Relaxed structures: Al2PAs

A uniaxial stress strained Al2PAs along [100]. Positive strain is tensile. Indices refer to the conventional cell of the ordered crystal (Cm). On the cubic axes of the simpler crystal in which P and As aren't told apart, [100] is of the type <332>. The atoms and the rest of the lattice relaxed, so that the only stress is the imposed one.

Al2PAs (Cm), -0.5% uniaxial strain along [100], relaxed in PBEsol (Quantum ESPRESSO):
{"group": "Cm", "cell": {"a": 12.996, "b": 3.945, "c": 6.831, "beta": 99.94}, "sites": [["Al", "2a", 0.0037, 0.5, 0.508], ["Al", "2a", 0.2472, 0.5, 0.2568], ["Al", "2a", 0.2522, 0, 0.7431], ["Al", "2a", 0.4958, 0.5, 0.9914], ["As", "2a", 0.1866, 0, 0.0592], ["As", "2a", 0.4384, 0.5, 0.3149], ["P", "2a", 0.1889, 0.5, 0.5664], ["P", "2a", 0.4371, 0, 0.8102]]}

Al2PAs (Cm), +0.5% uniaxial strain along [100], relaxed in PBEsol (Quantum ESPRESSO):
{"group": "Cm", "cell": {"a": 13.127, "b": 3.94, "c": 6.813, "beta": 100.18}, "sites": [["Al", "2a", 0.0038, 0, 0.0083], ["Al", "2a", 0.2473, 0.5, 0.2566], ["Al", "2a", 0.2523, 0, 0.743], ["Al", "2a", 0.4958, 0, 0.4916], ["As", "2a", 0.0621, 0, 0.6853], ["As", "2a", 0.3139, 0.5, 0.9412], ["P", "2a", 0.0633, 0.5, 0.1902], ["P", "2a", 0.3114, 0, 0.4338]]}

Al2PAs (Cm), +1% uniaxial strain along [100], relaxed in PBEsol (Quantum ESPRESSO):
{"group": "Cm", "cell": {"a": 13.192, "b": 3.938, "c": 6.805, "beta": 100.3}, "sites": [["Al", "2a", 0.0036, 0, 0.0081], ["Al", "2a", 0.2471, 0.5, 0.2564], ["Al", "2a", 0.2521, 0, 0.7428], ["Al", "2a", 0.4956, 0, 0.4915], ["As", "2a", 0.0623, 0, 0.6854], ["As", "2a", 0.3141, 0.5, 0.9414], ["P", "2a", 0.0635, 0.5, 0.1904], ["P", "2a", 0.3116, 0, 0.4339]]}

Al2PAs (Cm), +1% uniaxial strain along [100], other dimensions held, relaxed in PBEsol (Quantum ESPRESSO):
{"group": "Cm", "cell": {"a": 13.192, "b": 3.943, "c": 6.824, "beta": 100.16}, "sites": [["Al", "2a", 0.0037, 0, 0.0082], ["Al", "2a", 0.2472, 0.5, 0.2565], ["Al", "2a", 0.2522, 0, 0.7429], ["Al", "2a", 0.4957, 0, 0.4916], ["As", "2a", 0.0622, 0, 0.6854], ["As", "2a", 0.314, 0.5, 0.9412], ["P", "2a", 0.0634, 0.5, 0.1904], ["P", "2a", 0.3116, 0, 0.4339]]}
